Relaxed structures: TiFe2Sn

Biaxial strain was applied to TiFe2Sn in the (001) plane. Positive strain is tensile. The atoms and the rest of the lattice relaxed, so that the only stress is the imposed one.

TiFe2Sn (Fm-3m), relaxed in LDA (SIESTA):
{"group": "Fm-3m", "cell": {"a": 5.926}, "sites": [["Fe", "8c", 0.25, 0.25, 0.25], ["Sn", "4b", 0, 0, 0.5], ["Ti", "4a", 0, 0, 0]]}

TiFe2Sn (Fm-3m), -1.5% biaxial strain in the (001) plane, relaxed in PBEsol (VASP):
{"group": "I4/mmm", "cell": {"a": 4.15, "c": 6.027}, "sites": [["Fe", "4d", 0, 0.5, 0.25], ["Sn", "2b", 0, 0, 0.5], ["Ti", "2a", 0, 0, 0]]}

TiFe2Sn (Fm-3m), -1.5% biaxial strain in the (001) plane, relaxed in LDA (SIESTA):
{"group": "I4/mmm", "cell": {"a": 4.127, "c": 5.989}, "sites": [["Fe", "4d", 0, 0.5, 0.25], ["Sn", "2b", 0, 0, 0.5], ["Ti", "2a", 0, 0, 0]]}

TiFe2Sn (Fm-3m), -1.5% biaxial strain in the (001) plane, other dimensions held, relaxed in PBEsol (VASP):
{"group": "I4/mmm", "cell": {"a": 4.15, "c": 5.959}, "sites": [["Fe", "4d", 0, 0.5, 0.25], ["Sn", "2b", 0, 0, 0.5], ["Ti", "2a", 0, 0, 0]]}
